Relaxed structures: Cs2NaScI6

In Cs2NaScI6, every I atom was replaced by Cl or Br. Each began in the structure of Cs2NaScI6, and the atoms and the lattice relaxed within its symmetry.

Cs2NaScBr6 (Fm-3m), relaxed in PBEsol (VASP):
{"group": "Fm-3m", "cell": {"a": 10.987}, "sites": [["Br", "24e", 0, 0, 0.239], ["Cs", "8c", 0.25, 0.25, 0.25], ["Na", "4b", 0, 0, 0.5], ["Sc", "4a", 0, 0, 0]]}

Cs2NaScBr6 (Fm-3m), held on the lattice of Cs2NaScI6, relaxed in PBEsol (VASP):
{"group": "Fm-3m", "cell": {"a": 11.853}, "sites": [["Br", "24e", 0, 0, 0.2265], ["Cs", "8c", 0.25, 0.25, 0.25], ["Na", "4b", 0, 0, 0.5], ["Sc", "4a", 0, 0, 0]]}
